Relaxed structures: HfTiSe2Te2

A uniaxial stress strained HfTiSe2Te2 along [010]. Positive strain is tensile. Indices refer to the conventional cell of the ordered crystal (P2/m). The atoms and the rest of the lattice relaxed, so that the only stress is the imposed one.

HfTiSe2Te2 (P2/m), relaxed in rVV10 (our DFT code):
{"group": "P2/m", "cell": {"a": 6.545, "b": 3.774, "c": 6.595, "beta": 92.85}, "sites": [["Hf", "1f", 0, 0.5, 0.5], ["Se", "2m", 0.2337, 0, 0.688], ["Te", "2n", 0.2773, 0.5, 0.1721], ["Ti", "1a", 0, 0, 0]]}

HfTiSe2Te2 (P2/m), relaxed in LDA (VASP):
{"group": "P2/m", "cell": {"a": 6.26, "b": 3.623, "c": 6.354, "beta": 92.23}, "sites": [["Hf", "1f", 0, 0.5, 0.5], ["Se", "2m", 0.2438, 0, 0.6864], ["Te", "2n", 0.2864, 0.5, 0.1691], ["Ti", "1a", 0, 0, 0]]}

HfTiSe2Te2 (P2/m), relaxed in r2SCAN+D3(BJ) (our DFT code):
{"group": "P2/m", "cell": {"a": 6.522, "b": 3.732, "c": 6.546, "beta": 92.88}, "sites": [["Hf", "1e", 0.5, 0.5, 0], ["Se", "2m", 0.3121, 0, 0.7712], ["Te", "2n", 0.1721, 0.5, 0.2726], ["Ti", "1a", 0, 0, 0]]}

HfTiSe2Te2 (P2/m), relaxed in HSE06+D3(BJ) (our DFT code):
{"group": "P2/m", "cell": {"a": 6.236, "b": 3.682, "c": 6.381, "beta": 92.62}, "sites": [["Hf", "1f", 0, 0.5, 0.5], ["Se", "2m", 0.2436, 0, 0.6874], ["Te", "2n", 0.2843, 0.5, 0.1694], ["Ti", "1a", 0, 0, 0]]}

HfTiSe2Te2 (P2/m), -2% uniaxial strain along [010], relaxed in rVV10 (our DFT code):
{"group": "P2/m", "cell": {"a": 6.598, "b": 3.698, "c": 6.625, "beta": 92.41}, "sites": [["Hf", "1f", 0, 0.5, 0.5], ["Se", "2m", 0.2336, 0, 0.6882], ["Te", "2n", 0.2774, 0.5, 0.172], ["Ti", "1a", 0, 0, 0]]}

HfTiSe2Te2 (P2/m), -2% uniaxial strain along [010], relaxed in LDA (VASP):
{"group": "P2/m", "cell": {"a": 6.304, "b": 3.551, "c": 6.386, "beta": 91.94}, "sites": [["Hf", "1f", 0, 0.5, 0.5], ["Se", "2m", 0.2439, 0, 0.6875], ["Te", "2n", 0.2871, 0.5, 0.1696], ["Ti", "1a", 0, 0, 0]]}

HfTiSe2Te2 (P2/m), -2% uniaxial strain along [010], relaxed in r2SCAN+D3(BJ) (our DFT code):
{"group": "P2/m", "cell": {"a": 6.556, "b": 3.658, "c": 6.584, "beta": 92.46}, "sites": [["Hf", "1e", 0.5, 0.5, 0], ["Se", "2m", 0.3117, 0, 0.7709], ["Te", "2n", 0.1722, 0.5, 0.2731], ["Ti", "1a", 0, 0, 0]]}

HfTiSe2Te2 (P2/m), -2% uniaxial strain along [010], relaxed in HSE06+D3(BJ) (our DFT code):
{"group": "P2/m", "cell": {"a": 6.285, "b": 3.609, "c": 6.414, "beta": 92.19}, "sites": [["Hf", "1f", 0, 0.5, 0.5], ["Se", "2m", 0.2434, 0, 0.6879], ["Te", "2n", 0.2848, 0.5, 0.1697], ["Ti", "1a", 0, 0, 0]]}

HfTiSe2Te2 (P2/m), -2% uniaxial strain along [010], relaxed in optB88-vdW (CP2K):
{"group": "P2/m", "cell": {"a": 6.599, "b": 3.687, "c": 6.703, "beta": 93.02}, "sites": [["Hf", "1e", 0.5, 0.5, 0], ["Se", "2m", 0.3108, 0, 0.7711], ["Te", "2n", 0.1751, 0.5, 0.2711], ["Ti", "1a", 0, 0, 0]]}

HfTiSe2Te2 (P2/m), -1% uniaxial strain along [010], relaxed in rVV10 (our DFT code):
{"group": "P2/m", "cell": {"a": 6.572, "b": 3.736, "c": 6.61, "beta": 92.62}, "sites": [["Hf", "1f", 0, 0.5, 0.5], ["Se", "2m", 0.2336, 0, 0.6881], ["Te", "2n", 0.2773, 0.5, 0.1721], ["Ti", "1a", 0, 0, 0]]}

HfTiSe2Te2 (P2/m), -1% uniaxial strain along [010], relaxed in LDA (VASP):
{"group": "P2/m", "cell": {"a": 6.281, "b": 3.587, "c": 6.369, "beta": 92.04}, "sites": [["Hf", "1f", 0, 0.5, 0.5], ["Se", "2m", 0.2439, 0, 0.6868], ["Te", "2n", 0.2867, 0.5, 0.1692], ["Ti", "1a", 0, 0, 0]]}

HfTiSe2Te2 (P2/m), -1% uniaxial strain along [010], relaxed in r2SCAN+D3(BJ) (our DFT code):
{"group": "P2/m", "cell": {"a": 6.54, "b": 3.695, "c": 6.567, "beta": 92.68}, "sites": [["Hf", "1e", 0.5, 0.5, 0], ["Se", "2m", 0.3118, 0, 0.7712], ["Te", "2n", 0.1722, 0.5, 0.2729], ["Ti", "1a", 0, 0, 0]]}

HfTiSe2Te2 (P2/m), -1% uniaxial strain along [010], relaxed in HSE06+D3(BJ) (our DFT code):
{"group": "P2/m", "cell": {"a": 6.247, "b": 3.646, "c": 6.392, "beta": 92.33}, "sites": [["Hf", "1f", 0, 0.5, 0.5], ["Se", "2m", 0.2441, 0, 0.6872], ["Te", "2n", 0.2847, 0.5, 0.1691], ["Ti", "1a", 0, 0, 0]]}

HfTiSe2Te2 (P2/m), -1% uniaxial strain along [010], relaxed in optB88-vdW (CP2K):
{"group": "P2/m", "cell": {"a": 6.582, "b": 3.725, "c": 6.683, "beta": 93.24}, "sites": [["Hf", "1e", 0.5, 0.5, 0], ["Se", "2m", 0.3108, 0, 0.7712], ["Te", "2n", 0.1753, 0.5, 0.2709], ["Ti", "1a", 0, 0, 0]]}

HfTiSe2Te2 (P2/m), +1% uniaxial strain along [010], relaxed in rVV10 (our DFT code):
{"group": "P2/m", "cell": {"a": 6.511, "b": 3.811, "c": 6.582, "beta": 93.01}, "sites": [["Hf", "1f", 0, 0.5, 0.5], ["Se", "2m", 0.2339, 0, 0.6876], ["Te", "2n", 0.2773, 0.5, 0.1718], ["Ti", "1a", 0, 0, 0]]}

HfTiSe2Te2 (P2/m), +1% uniaxial strain along [010], relaxed in LDA (VASP):
{"group": "P2/m", "cell": {"a": 6.242, "b": 3.66, "c": 6.34, "beta": 92.44}, "sites": [["Hf", "1f", 0, 0.5, 0.5], ["Se", "2m", 0.2434, 0, 0.6862], ["Te", "2n", 0.2861, 0.5, 0.1691], ["Ti", "1a", 0, 0, 0]]}

HfTiSe2Te2 (P2/m), +1% uniaxial strain along [010], relaxed in r2SCAN+D3(BJ) (our DFT code):
{"group": "P2/m", "cell": {"a": 6.504, "b": 3.77, "c": 6.524, "beta": 93.09}, "sites": [["Hf", "1e", 0.5, 0.5, 0], ["Se", "2m", 0.3124, 0, 0.7713], ["Te", "2n", 0.1719, 0.5, 0.2722], ["Ti", "1a", 0, 0, 0]]}

HfTiSe2Te2 (P2/m), +1% uniaxial strain along [010], relaxed in HSE06+D3(BJ) (our DFT code):
{"group": "P2/m", "cell": {"a": 6.223, "b": 3.72, "c": 6.369, "beta": 92.91}, "sites": [["Hf", "1f", 0, 0.5, 0.5], ["Se", "2m", 0.2429, 0, 0.6877], ["Te", "2n", 0.2841, 0.5, 0.1698], ["Ti", "1a", 0, 0, 0]]}

HfTiSe2Te2 (P2/m), +1% uniaxial strain along [010], relaxed in optB88-vdW (CP2K):
{"group": "P2/m", "cell": {"a": 6.551, "b": 3.8, "c": 6.638, "beta": 93.56}, "sites": [["Hf", "1e", 0.5, 0.5, 0], ["Se", "2m", 0.3116, 0, 0.7714], ["Te", "2n", 0.1747, 0.5, 0.2704], ["Ti", "1a", 0, 0, 0]]}

HfTiSe2Te2 (P2/m), +2% uniaxial strain along [010], relaxed in rVV10 (our DFT code):
{"group": "P2/m", "cell": {"a": 6.485, "b": 3.849, "c": 6.567, "beta": 93.24}, "sites": [["Hf", "1f", 0, 0.5, 0.5], ["Se", "2m", 0.2338, 0, 0.6875], ["Te", "2n", 0.2772, 0.5, 0.1718], ["Ti", "1a", 0, 0, 0]]}

HfTiSe2Te2 (P2/m), +2% uniaxial strain along [010], relaxed in LDA (VASP):
{"group": "P2/m", "cell": {"a": 6.224, "b": 3.696, "c": 6.326, "beta": 92.64}, "sites": [["Hf", "1f", 0, 0.5, 0.5], ["Se", "2m", 0.2431, 0, 0.6859], ["Te", "2n", 0.2858, 0.5, 0.169], ["Ti", "1a", 0, 0, 0]]}

HfTiSe2Te2 (P2/m), +2% uniaxial strain along [010], relaxed in r2SCAN+D3(BJ) (our DFT code):
{"group": "P2/m", "cell": {"a": 6.489, "b": 3.807, "c": 6.507, "beta": 93.33}, "sites": [["Hf", "1e", 0.5, 0.5, 0], ["Se", "2m", 0.3123, 0, 0.7716], ["Te", "2n", 0.172, 0.5, 0.2721], ["Ti", "1a", 0, 0, 0]]}

HfTiSe2Te2 (P2/m), +2% uniaxial strain along [010], relaxed in HSE06+D3(BJ) (our DFT code):
{"group": "P2/m", "cell": {"a": 6.208, "b": 3.757, "c": 6.359, "beta": 93.21}, "sites": [["Hf", "1f", 0, 0.5, 0.5], ["Se", "2m", 0.2424, 0, 0.688], ["Te", "2n", 0.284, 0.5, 0.1702], ["Ti", "1a", 0, 0, 0]]}

HfTiSe2Te2 (P2/m), +2% uniaxial strain along [010], relaxed in optB88-vdW (CP2K):
{"group": "P2/m", "cell": {"a": 6.536, "b": 3.838, "c": 6.611, "beta": 93.76}, "sites": [["Hf", "1e", 0.5, 0.5, 0], ["Se", "2m", 0.3117, 0, 0.7713], ["Te", "2n", 0.1746, 0.5, 0.2703], ["Ti", "1a", 0, 0, 0]]}

HfTiSe2Te2 (P2/m), +2% uniaxial strain along [010], other dimensions held, relaxed in rVV10 (our DFT code):
{"group": "P2/m", "cell": {"a": 6.544, "b": 3.849, "c": 6.595, "beta": 92.82}, "sites": [["Hf", "1f", 0, 0.5, 0.5], ["Se", "2m", 0.2314, 0, 0.6863], ["Te", "2n", 0.2748, 0.5, 0.1703], ["Ti", "1a", 0, 0, 0]]}

HfTiSe2Te2 (P2/m), +2% uniaxial strain along [010], other dimensions held, relaxed in LDA (VASP):
{"group": "P2/m", "cell": {"a": 6.261, "b": 3.696, "c": 6.354, "beta": 92.23}, "sites": [["Hf", "1f", 0, 0.5, 0.5], ["Se", "2m", 0.2412, 0, 0.6847], ["Te", "2n", 0.284, 0.5, 0.1674], ["Ti", "1a", 0, 0, 0]]}

HfTiSe2Te2 (P2/m), +2% uniaxial strain along [010], other dimensions held, relaxed in r2SCAN+D3(BJ) (our DFT code):
{"group": "P2/m", "cell": {"a": 6.522, "b": 3.807, "c": 6.546, "beta": 92.86}, "sites": [["Hf", "1e", 0.5, 0.5, 0], ["Se", "2m", 0.3138, 0, 0.7735], ["Te", "2n", 0.1702, 0.5, 0.2701], ["Ti", "1a", 0, 0, 0]]}

HfTiSe2Te2 (P2/m), +2% uniaxial strain along [010], other dimensions held, relaxed in HSE06+D3(BJ) (our DFT code):
{"group": "P2/m", "cell": {"a": 6.235, "b": 3.757, "c": 6.38, "beta": 92.64}, "sites": [["Hf", "1f", 0, 0.5, 0.5], ["Se", "2m", 0.2411, 0, 0.6861], ["Te", "2n", 0.2825, 0.5, 0.168], ["Ti", "1a", 0, 0, 0]]}

HfTiSe2Te2 (P2/m), +2% uniaxial strain along [010], other dimensions held, relaxed in optB88-vdW (CP2K):
{"group": "P2/m", "cell": {"a": 6.567, "b": 3.838, "c": 6.665, "beta": 93.41}, "sites": [["Hf", "1e", 0.5, 0.5, 0], ["Se", "2m", 0.3127, 0, 0.7735], ["Te", "2n", 0.1734, 0.5, 0.268], ["Ti", "1a", 0, 0, 0]]}
